Relaxed structures: Sr3FeSn2O9

In Sr3FeSn2O9, a fraction x of the Sr atoms was replaced by Ba. Every composition used one cell of 15 atoms with 3 of these sites, and the atoms and the lattice relaxed.

Sr3FeSn2O9 (P-3m1), spin-polarized, unstable to distortion according to a learned potential, relaxed in PBEsol (VASP):
{"group": "P-3m1", "cell": {"a": 5.631, "c": 6.92}, "sites": [["Fe", "1b", 0, 0, 0.5], ["O", "3e", 0, 0.5, 0], ["O", "6i", 0.1613, 0.3227, 0.6579], ["Sn", "2d", "1/3", "2/3", 0.8275], ["Sr", "1a", 0, 0, 0], ["Sr", "2d", "1/3", "2/3", 0.3408]]}

Sr3FeSn2O9 (P-3m1), spin-polarized, unstable to distortion according to a learned potential, relaxed in HSE06 (our DFT code):
{"group": "P-3m1", "cell": {"a": 5.634, "c": 6.929}, "sites": [["Fe", "1b", 0, 0, 0.5], ["O", "3e", 0, 0.5, 0], ["O", "6i", 0.1627, 0.3254, 0.6593], ["Sn", "2d", "1/3", "2/3", 0.8293], ["Sr", "1a", 0, 0, 0], ["Sr", "2d", "1/3", "2/3", 0.3416]]}

Sr3FeSn2O9 (P-3m1), spin-polarized, unstable to distortion according to a learned potential, relaxed in HISS (our DFT code):
{"group": "P-3m1", "cell": {"a": 5.604, "c": 6.891}, "sites": [["Fe", "1b", 0, 0, 0.5], ["O", "3e", 0, 0.5, 0], ["O", "6i", 0.163, 0.326, 0.6598], ["Sn", "2d", "1/3", "2/3", 0.8297], ["Sr", "1a", 0, 0, 0], ["Sr", "2d", "1/3", "2/3", 0.3415]]}

BaSr2FeSn2O9 (P-3m1), spin-polarized, unstable to distortion according to a learned potential, relaxed in PBEsol (VASP):
{"group": "P-3m1", "cell": {"a": 5.666, "c": 6.965}, "sites": [["Ba", "1a", 0, 0, 0], ["Fe", "1b", 0, 0, 0.5], ["O", "3e", 0, 0.5, 0], ["O", "6i", 0.1631, 0.3261, 0.6547], ["Sn", "2d", "1/3", "2/3", 0.8278], ["Sr", "2d", "1/3", "2/3", 0.3444]]}

BaSr2FeSn2O9 (P-3m1), spin-polarized, unstable to distortion according to a learned potential, relaxed in HSE06 (our DFT code):
{"group": "P-3m1", "cell": {"a": 5.671, "c": 6.977}, "sites": [["Ba", "1a", 0, 0, 0], ["Fe", "1b", 0, 0, 0.5], ["O", "3e", 0, 0.5, 0], ["O", "6i", 0.1645, 0.3291, 0.6559], ["Sn", "2d", "1/3", "2/3", 0.8295], ["Sr", "2d", "1/3", "2/3", 0.3456]]}

BaSr2FeSn2O9 (P-3m1), spin-polarized, unstable to distortion according to a learned potential, relaxed in HISS (our DFT code):
{"group": "P-3m1", "cell": {"a": 5.643, "c": 6.939}, "sites": [["Ba", "1a", 0, 0, 0], ["Fe", "1b", 0, 0, 0.5], ["O", "3e", 0, 0.5, 0], ["O", "6i", 0.1648, 0.3297, 0.6565], ["Sn", "2d", "1/3", "2/3", 0.8298], ["Sr", "2d", "1/3", "2/3", 0.3454]]}

Ba2SrFeSn2O9 (P3m1), spin-polarized, relaxed in PBEsol (VASP):
{"group": "P3m1", "cell": {"a": 5.702, "c": 6.994}, "sites": [["Ba", "1a", 0, 0, 0.9974], ["Ba", "1b", "1/3", "2/3", 0.34], ["Fe", "1a", 0, 0, 0.5016], ["O", "3d", 0.161, 0.3221, 0.6592], ["O", "3d", 0.3262, 0.1631, 0.3457], ["O", "3d", 0.502, 0.0039, 0.9956], ["Sn", "1b", "1/3", "2/3", 0.8275], ["Sn", "1c", "2/3", "1/3", 0.172], ["Sr", "1c", "2/3", "1/3", 0.66]]}

Ba2SrFeSn2O9 (P3m1), spin-polarized, relaxed in HSE06 (our DFT code):
{"group": "P3m1", "cell": {"a": 5.711, "c": 7.013}, "sites": [["Ba", "1a", 0, 0, 0.9975], ["Ba", "1b", "1/3", "2/3", 0.34], ["Fe", "1a", 0, 0, 0.5016], ["O", "3d", 0.1625, 0.3251, 0.6608], ["O", "3d", 0.3296, 0.1648, 0.3443], ["O", "3d", 0.5017, 0.0034, 0.996], ["Sn", "1b", "1/3", "2/3", 0.8291], ["Sn", "1c", "2/3", "1/3", 0.17], ["Sr", "1c", "2/3", "1/3", 0.6581]]}

Ba2SrFeSn2O9 (P3m1), spin-polarized, relaxed in HISS (our DFT code):
{"group": "P3m1", "cell": {"a": 5.683, "c": 6.978}, "sites": [["Ba", "1a", 0, 0, 0.9978], ["Ba", "1b", "1/3", "2/3", 0.3396], ["Fe", "1a", 0, 0, 0.5021], ["O", "3d", 0.1629, 0.3258, 0.6613], ["O", "3d", 0.3302, 0.1651, 0.3437], ["O", "3d", 0.5016, 0.0032, 0.9962], ["Sn", "1b", "1/3", "2/3", 0.8294], ["Sn", "1c", "2/3", "1/3", 0.1693], ["Sr", "1c", "2/3", "1/3", 0.6582]]}

Ba3FeSn2O9 (P-3m1), spin-polarized, relaxed in PBEsol (VASP):
{"group": "P-3m1", "cell": {"a": 5.734, "c": 7.033}, "sites": [["Ba", "1a", 0, 0, 0], ["Ba", "2d", "1/3", "2/3", 0.3385], ["Fe", "1b", 0, 0, 0.5], ["O", "3e", 0, 0.5, 0], ["O", "6i", 0.1611, 0.3222, 0.6589], ["Sn", "2d", "1/3", "2/3", 0.8282]]}

Ba3FeSn2O9 (P-3m1), spin-polarized, relaxed in HSE06 (our DFT code):
{"group": "P-3m1", "cell": {"a": 5.747, "c": 7.058}, "sites": [["Ba", "1a", 0, 0, 0], ["Ba", "2d", "1/3", "2/3", 0.3387], ["Fe", "1b", 0, 0, 0.5], ["O", "3e", 0, 0.5, 0], ["O", "6i", 0.1628, 0.3256, 0.6606], ["Sn", "2d", "1/3", "2/3", 0.8301]]}

Ba3FeSn2O9 (P-3m1), spin-polarized, relaxed in HISS (our DFT code):
{"group": "P-3m1", "cell": {"a": 5.72, "c": 7.025}, "sites": [["Ba", "1a", 0, 0, 0], ["Ba", "2d", "1/3", "2/3", 0.3386], ["Fe", "1b", 0, 0, 0.5], ["O", "3e", 0, 0.5, 0], ["O", "6i", 0.1632, 0.3264, 0.6613], ["Sn", "2d", "1/3", "2/3", 0.8307]]}
